Relaxed structures: CdZnSe2

One point defect at a time was put into CdZnSe2: Cd-on-Zn antisite (site 1 of 2); Zn vacancy (site 2 of 2). The perfect cell has 32 atoms. Its lattice was held, and the atoms relaxed.

A neutral Cd-on-Zn antisite (site 1 of 2) in CdZnSe2 (R3m), 32-atom cell, relaxed in r2SCAN (VASP):
{"group": "R3m", "cell": {"a": 8.315, "c": 41.248}, "sites": [["Cd", "3a", 0, 0, 0.0023], ["Cd", "3a", 0, 0, 0.2543], ["Cd", "3a", 0, 0, 0.4976], ["Cd", "9b", 0.0005, 0.5003, 0.498], ["Cd", "9b", 0.0021, 0.501, 0.2529], ["Se", "3a", 0, 0, 0.0658], ["Se", "3a", 0, 0, 0.3183], ["Se", "3a", 0, 0, 0.5608], ["Se", "3a", 0, 0, 0.8062], ["Se", "9b", 0.0004, 0.5002, 0.0624], ["Se", "9b", 0.017, 0.5085, 0.3166], ["Se", "9b", 0.1668, 0.3336, 0.14], ["Se", "9b", 0.1671, 0.3342, 0.8952], ["Zn", "3a", 0, 0, 0.7469], ["Zn", "9b", 0.0002, 0.5001, 0.003], ["Zn", "9b", 0.1678, 0.3356, 0.081]]}

A neutral Cd-on-Zn antisite (site 1 of 2) in CdZnSe2 (R3m), 32-atom cell, relaxed in PBEsol (VASP):
{"group": "R3m", "cell": {"a": 8.266, "c": 40.943}, "sites": [["Cd", "3a", 0, 0, 0.5024], ["Cd", "3a", 0, 0, 0.7458], ["Cd", "3a", 0, 0, 0.9979], ["Cd", "9b", 0.1669, 0.3338, 0.8352], ["Cd", "9b", 0.1677, 0.3354, 0.0805], ["Se", "3a", 0, 0, 0.1936], ["Se", "3a", 0, 0, 0.4392], ["Se", "3a", 0, 0, 0.6817], ["Se", "3a", 0, 0, 0.9342], ["Se", "9b", 0, 0.5, 0.1932], ["Se", "9b", 0.0009, 0.5005, 0.4381], ["Se", "9b", 0.1668, 0.3336, 0.2708], ["Se", "9b", 0.175, 0.3501, 0.0168], ["Zn", "3a", 0, 0, 0.2531], ["Zn", "9b", 0.002, 0.501, 0.2524], ["Zn", "9b", 0.1669, 0.3338, 0.3304]]}

A neutral Zn vacancy (site 2 of 2) in CdZnSe2 (R3m), 32-atom cell, relaxed in r2SCAN (VASP):
{"group": "R3m", "cell": {"a": 8.315, "c": 41.248}, "sites": [["Cd", "3a", 0, 0, 0.2526], ["Cd", "3a", 0, 0, 0.4974], ["Cd", "9b", 0, 0.5, 0.2549], ["Cd", "9b", 0.0221, 0.511, 0.4969], ["Se", "3a", 0, 0, 0.0636], ["Se", "3a", 0, 0, 0.3167], ["Se", "3a", 0, 0, 0.562], ["Se", "3a", 0, 0, 0.7978], ["Se", "9b", 0.0001, 0.5, 0.3188], ["Se", "9b", 0.0031, 0.5016, 0.5613], ["Se", "9b", 0.004, 0.502, 0.8069], ["Se", "9b", 0.0067, 0.5034, 0.0629], ["Zn", "3a", 0, 0, 0.0041], ["Zn", "9b", 0.0037, 0.5018, 0.0043], ["Zn", "9b", 0.17, 0.3399, 0.0803]]}

A neutral Zn vacancy (site 2 of 2) in CdZnSe2 (R3m), 32-atom cell, relaxed in PBEsol (VASP):
{"group": "R3m", "cell": {"a": 8.266, "c": 40.943}, "sites": [["Cd", "3a", 0, 0, 0.5027], ["Cd", "3a", 0, 0, 0.7473], ["Cd", "9b", 0, 0.5, 0.7452], ["Cd", "9b", 0.1785, 0.3569, 0.8366], ["Se", "3a", 0, 0, 0.2032], ["Se", "3a", 0, 0, 0.4381], ["Se", "3a", 0, 0, 0.683], ["Se", "3a", 0, 0, 0.9362], ["Se", "9b", 0.1668, 0.3336, 0.0146], ["Se", "9b", 0.1671, 0.3343, 0.2699], ["Se", "9b", 0.1683, 0.3366, 0.7722], ["Se", "9b", 0.1689, 0.3378, 0.5264], ["Zn", "3a", 0, 0, 0.9959], ["Zn", "9b", 0.0083, 0.5041, 0.2532], ["Zn", "9b", 0.1681, 0.3362, 0.3288]]}
